Relaxed structures: Li2CN2

In Li2CN2, one N atom in 18 was replaced by Si, P or S. All runs used one cell of 45 atoms, in which the atoms and the lattice relaxed.

Li2CN2 (I4/mmm), relaxed in r2SCAN (VASP):
{"group": "I4/mmm", "cell": {"a": 3.66, "c": 8.72}, "sites": [["C", "2a", 0, 0, 0], ["Li", "4d", 0, 0.5, 0.25], ["N", "4e", 0, 0, 0.1411]]}

Si substituting for N in Li2CN2 (I4/mmm), 1 in 18, spin-polarized, relaxed in PBE (Quantum ESPRESSO):
{"group": "I4mm", "cell": {"a": 11.356, "c": 8.777}, "sites": [["C", "2a", 0, 0, 0.4301], ["C", "8c", 0.1715, 0.1715, 0.8273], ["C", "8d", 0, 0.3349, 0.3271], ["Li", "4b", 0, 0.5, 0.0764], ["Li", "8d", 0, 0.1774, 0.597], ["Li", "8d", 0, 0.1827, 0.0643], ["Li", "16e", 0.1665, 0.3328, 0.077], ["N", "2a", 0, 0, 0.5696], ["N", "8c", 0.1682, 0.1682, 0.9684], ["N", "8c", 0.174, 0.174, 0.6866], ["N", "8d", 0, 0.3335, 0.4683], ["N", "8d", 0, 0.3378, 0.1858], ["Si", "2a", 0, 0, 0.2317]]}

P substituting for N in Li2CN2 (I4/mmm), 1 in 18, relaxed in PBE (Quantum ESPRESSO):
{"group": "I4mm", "cell": {"a": 11.31, "c": 8.797}, "sites": [["C", "2a", 0, 0, 0.395], ["C", "8c", 0.1708, 0.1708, 0.8301], ["C", "8d", 0, 0.3349, 0.3288], ["Li", "4b", 0, 0.5, 0.0771], ["Li", "8d", 0, 0.1732, 0.5958], ["Li", "8d", 0, 0.1839, 0.0697], ["Li", "16e", 0.1657, 0.3321, 0.5799], ["N", "2a", 0, 0, 0.5336], ["N", "8c", 0.1698, 0.1698, 0.9708], ["N", "8c", 0.1709, 0.1709, 0.6895], ["N", "8d", 0, 0.3319, 0.4697], ["N", "8d", 0, 0.3392, 0.188], ["P", "2a", 0, 0, 0.2079]]}

S substituting for N in Li2CN2 (I4/mmm), 1 in 18, spin-polarized, relaxed in PBE (Quantum ESPRESSO):
{"group": "I4mm", "cell": {"a": 11.292, "c": 8.786}, "sites": [["C", "2a", 0, 0, 0.3819], ["C", "8c", 0.1705, 0.1705, 0.8318], ["C", "8d", 0, 0.3342, 0.3302], ["Li", "4b", 0, 0.5, 0.0788], ["Li", "8d", 0, 0.1704, 0.5942], ["Li", "8d", 0, 0.1853, 0.0661], ["Li", "16e", 0.1651, 0.3314, 0.5818], ["N", "2a", 0, 0, 0.5237], ["N", "8c", 0.1696, 0.1696, 0.9729], ["N", "8c", 0.1702, 0.1702, 0.691], ["N", "8d", 0, 0.332, 0.4712], ["N", "8d", 0, 0.3374, 0.1891], ["S", "2a", 0, 0, 0.1965]]}

S substituting for N in Li2CN2 (I4/mmm), 1 in 18, spin-polarized, relaxed in r2SCAN (VASP):
{"group": "I4mm", "cell": {"a": 11.166, "c": 8.779}, "sites": [["C", "2a", 0, 0, 0.3852], ["C", "8c", 0.1707, 0.1707, 0.8316], ["C", "8d", 0, 0.3343, 0.3297], ["Li", "4b", 0, 0.5, 0.0779], ["Li", "8d", 0, 0.171, 0.5948], ["Li", "8d", 0, 0.1846, 0.0661], ["Li", "16e", 0.1652, 0.3318, 0.5813], ["N", "2a", 0, 0, 0.5267], ["N", "8c", 0.1692, 0.1692, 0.9721], ["N", "8c", 0.1709, 0.1709, 0.6916], ["N", "8d", 0, 0.3319, 0.47], ["N", "8d", 0, 0.3376, 0.1893], ["S", "2a", 0, 0, 0.2011]]}
